Computed properties of In2Sn5 (R-3m)

The starting structure is a calculated one from the Alexandria database (agm003288870).

Structure relaxed by r2SCAN in the program VASP. Also run on that structure: the hybrid HSE06 (VASP) and RPA@r2SCAN (VASP). Relaxed separately: PBEsol (VASP).

Computing times, on virtual CPUs of a shared Intel Xeon server
Method | k-points | One run
r2SCAN (VASP) | 8×8×8 | not given
r2SCAN (GPAW) | 8×8×8 | 10 min on 8 CPUs
PBEsol (VASP) | 8×8×8 | not given
MS-PBEl (VASP) | 8×8×8 | not given
LAK (VASP) | 8×8×8 | not given
HSE06 (VASP) | 6×6×6 | not given
RPA@r2SCAN (VASP) | n/a | not given
One run is the wall time to compute the 7-atom cell from scratch, at fixed geometry with those k-points, plus any analysis of its bands, orbitals and charges, which differs between methods. HSE06 (VASP) takes its exact exchange from every second k-point along each axis. The RPA's time for a cell covers about twenty starts of its program, on the primitive cell and several k-meshes, which count as one run.

A machine-learned potential finds that this structure, once disturbed, distorts and gains at least 5 meV per atom. The RPA's numerical error is about 5 meV per atom in a crystal with a clear gap and 15 in one without, or at times three times that, so it doesn't resolve smaller differences. HSE06 tends to make a metal's bands too wide and its moments too large, so a GGA is often nearer to measurement. The density of states is a broadened average over interpolated bands, and can be 20% or more from the value at the Fermi level itself.

Property | r2SCAN | HSE06 | PBEsol | RPA@r2SCAN
Formation energy (eV/atom) | 0.177 | n/a | 0.005 | 0.109
Volume per atom (Å³) | 27.29 | n/a | 26.15 | n/a
Density of states at E_F (states/eV per atom) | 0.42 | 0.61 | 0.46 | n/a

It has no band gap in r2SCAN, and the states at the Fermi level are mainly Sn p. It has none in HSE06 either. With 11×11×11 k-points in place of 8×8×8, r2SCAN gives a density of states at E_F of 0.49 states/eV per atom.

At 0 K, the machine-learned potential PET-OMat-S finds almost no stiffness against one strain. In r2SCAN it is unstable against its elements.

The crystal is trigonal (R-3m). Its primitive cell in POSCAR format:
In2Sn5
1.0
2.616 4.531 0
-2.616 4.531 0
0 -3.0207 8.057
In Sn
2 5
Direct
0.1413 0.1413 0.4239
0.8587 0.8587 0.5761
0 0 0
0.2857 0.2857 0.857
0.7143 0.7143 0.143
0.4221 0.4221 0.2664
0.5779 0.5779 0.7336